Crystal record: Ti3WZn2 (P4/mmm)

Ti3WZn2 was modelled from Ti3WAl2 (P4/mmm) by replacing Al by Zn.

Method
Structure relaxed by r2SCAN in a DFT program. Relaxed separately: the hybrid HSE06.

Computing times, on virtual CPUs of a shared AMD EPYC server
Method | k-points | One run
r2SCAN | 12×12×4 | 39 s on 1 CPU
r2SCAN+SOC | 12×12×4 | 2 min on 1 CPU
HSE06 | 10×10×3 | 69 s on 4 CPUs
HISS | 10×10×3 | 61 s on 4 CPUs
One run is the wall time to compute the 6-atom cell from scratch, at fixed geometry with those k-points, plus any analysis of its bands, orbitals and charges, which differs between methods.

The plasma energy is the unscreened one, from the bands' slopes on the Fermi surface, which was sampled on a fine grid of its own, and not on the k-mesh. It is not the plasmon's energy, which is shifted by transitions between bands. Among metals that have been measured, Drude fits to optical data mostly come within 10% of such values for simple and noble metals. They are up to about 40% lower for transition metals and their compounds, and lower still for strongly correlated ones. The mean over directions is a root mean square, and can be far from the value in any one direction: here the values in the basal plane and along c differ by a factor of up to 1.9. Spin-orbit coupling can matter with W: in tests on metals with 5d elements, it lowered the plasma energy by 5% typically and 17% at most. The resistivity is only the part that phonons cause in a perfect, ordered crystal, by the Boltzmann equation with harmonic phonons and no thermal expansion. In tests, half of 74 compounds measured 1.1 to 2 times r2SCAN's value, or 1.2 to 2.1 times PBEsol's, in part from their defects. A quarter measured more, carbides often several times as much, and a few about a third less than was computed. Spin-orbit coupling is left out, and can matter with W: in tests with Ta, W, Re, Ir and Pt, leaving it out put the resistivity 4 to 36% low. The mean over directions is the inverse of the mean conductivity, and is near a polycrystal's value. HSE06 tends to make a metal's bands too wide and its moments too large, so a GGA is often nearer to measurement.

Structure
The crystal is tetragonal (P4/mmm). Its primitive cell in extended XYZ format, in Å:
6
Lattice="3.1886 0 0 0 3.1886 0 0 0 9.2281" pbc="T T T"
Zn 1.594 1.594 1.551
Zn 1.594 1.594 7.677
Ti 0 0 0
Ti 0 0 3.132
Ti 0 0 6.097
W 1.594 1.594 4.614

Stability
At 0 K, r2SCAN finds no imaginary vibration in a supercell of 192 atoms.

Properties
Property | r2SCAN | HSE06
Formation energy (eV/atom) | −0.176 | −0.129
Volume per atom (Å³) | 15.64 | 15.76
Resistivity from phonons at 300 K (mean over directions), in μΩ cm | 37.4 | n/a
Drude plasma energy (mean over directions), in eV | 3.45 | n/a

It has no band gap in r2SCAN, and the states at the Fermi level are mainly Ti d. It has none in HSE06 or HISS either.